Trigonal InCu3O2 from first principles

The starting structure is that of Cu2O (Pn-3m), with 1/4 of the Cu replaced by In in one ordered arrangement.

Method
PBE: plane-wave DFT (VASP), gave the structure
SevenNet-0: machine-learned potential, relaxed for itself

Computing times, on virtual CPUs of a shared server
Method | k-points | One run
PBE (VASP) | 8×8×8 | 2.5 min on 1 CPU
SevenNet-0 | n/a | under 1 s on 1 CPU
One run is the wall time to compute the 6-atom cell from scratch, at fixed geometry with those k-points, plus any analysis of its bands, orbitals and charges, which differs between methods.

The density of states is a broadened average over interpolated bands, and can be 20% or more from the value at the Fermi level itself. The orbitals' densities at the program's own Fermi level add up to more than the PBE density of states. Two such values in three are over 10% too low, and some by half.

Properties
Property | PBE | SevenNet-0
Formation energy (eV/atom) | −0.462 | −0.533
Volume per atom (Å³) | 16.65 | 14.75
Bulk modulus (GPa) | n/a | 76
Density of states at E_F (states/eV per atom) | 0.04 | n/a
Highest phonon at Γ (cm⁻¹) | 594 | 571

It has no band gap in PBE. In GPAW, PBE gives a formation energy of −0.421 eV/atom.

Stability
At 0 K, PBE finds no imaginary vibration at the zone centre, though SevenNet-0 finds a vibration that is very soft or unstable.

Structure
data_InCu3O2
_symmetry_space_group_name_H-M 'R-3m'
_symmetry_Int_Tables_number 166
_cell_length_a 5.937
_cell_length_b 5.937
_cell_length_c 9.816
_cell_angle_alpha 90
_cell_angle_beta 90
_cell_angle_gamma 120
loop_
_atom_site_label
_atom_site_fract_x
_atom_site_fract_y
_atom_site_fract_z
O1 0 0 0.2602
Cu1 0 0.5 0
In1 0 0 0